Relaxed structures: V2MoS6

Hydrostatic pressure was applied to V2MoS6. The atoms and the lattice relaxed at each pressure.

V2MoS6 (P42/mnm), relaxed in r2SCAN (VASP):
{"group": "P4_2/mnm", "cell": {"a": 5.737, "c": 9.727}, "sites": [["Mo", "2a", 0, 0, 0], ["S", "4f", 0.1922, 0.8078, 0.5], ["S", "8j", 0.2109, 0.7891, 0.1684], ["V", "4e", 0, 0, 0.3129]]}

V2MoS6 (P42/mnm), at 5 GPa, relaxed in r2SCAN (VASP):
{"group": "P4_2/mnm", "cell": {"a": 5.666, "c": 9.583}, "sites": [["Mo", "2a", 0, 0, 0], ["S", "4f", 0.1935, 0.8065, 0.5], ["S", "8j", 0.213, 0.787, 0.1683], ["V", "4e", 0, 0, 0.313]]}

V2MoS6 (P42/mnm), at 5 GPa, relaxed in PBEsol (VASP):
{"group": "P4_2/mnm", "cell": {"a": 5.635, "c": 9.375}, "sites": [["Mo", "2a", 0, 0, 0], ["S", "4f", 0.1957, 0.8043, 0.5], ["S", "8j", 0.2157, 0.7843, 0.1683], ["V", "4e", 0, 0, 0.3137]]}

V2MoS6 (P42/mnm), at 10 GPa, relaxed in r2SCAN (VASP):
{"group": "P4_2/mnm", "cell": {"a": 5.608, "c": 9.456}, "sites": [["Mo", "2a", 0, 0, 0], ["S", "4f", 0.1945, 0.8055, 0.5], ["S", "8j", 0.2146, 0.7854, 0.1682], ["V", "4e", 0, 0, 0.3132]]}

V2MoS6 (P42/mnm), at 10 GPa, relaxed in PBEsol (VASP):
{"group": "P4_2/mnm", "cell": {"a": 5.582, "c": 9.246}, "sites": [["Mo", "2a", 0, 0, 0], ["S", "4f", 0.1974, 0.8026, 0.5], ["S", "8j", 0.2169, 0.7831, 0.1684], ["V", "4e", 0, 0, 0.3149]]}

V2MoS6 (P42/mnm), at 15 GPa, relaxed in r2SCAN (VASP):
{"group": "P4_2/mnm", "cell": {"a": 5.56, "c": 9.342}, "sites": [["Mo", "2a", 0, 0, 0], ["S", "4f", 0.1953, 0.8047, 0.5], ["S", "8j", 0.2158, 0.7842, 0.1681], ["V", "4e", 0, 0, 0.3132]]}

V2MoS6 (P42/mnm), at 15 GPa, relaxed in PBEsol (VASP):
{"group": "P4_2/mnm", "cell": {"a": 5.54, "c": 9.115}, "sites": [["Mo", "2a", 0, 0, 0], ["S", "4f", 0.2003, 0.7997, 0.5], ["S", "8j", 0.2177, 0.7823, 0.1691], ["V", "4e", 0, 0, 0.3181]]}
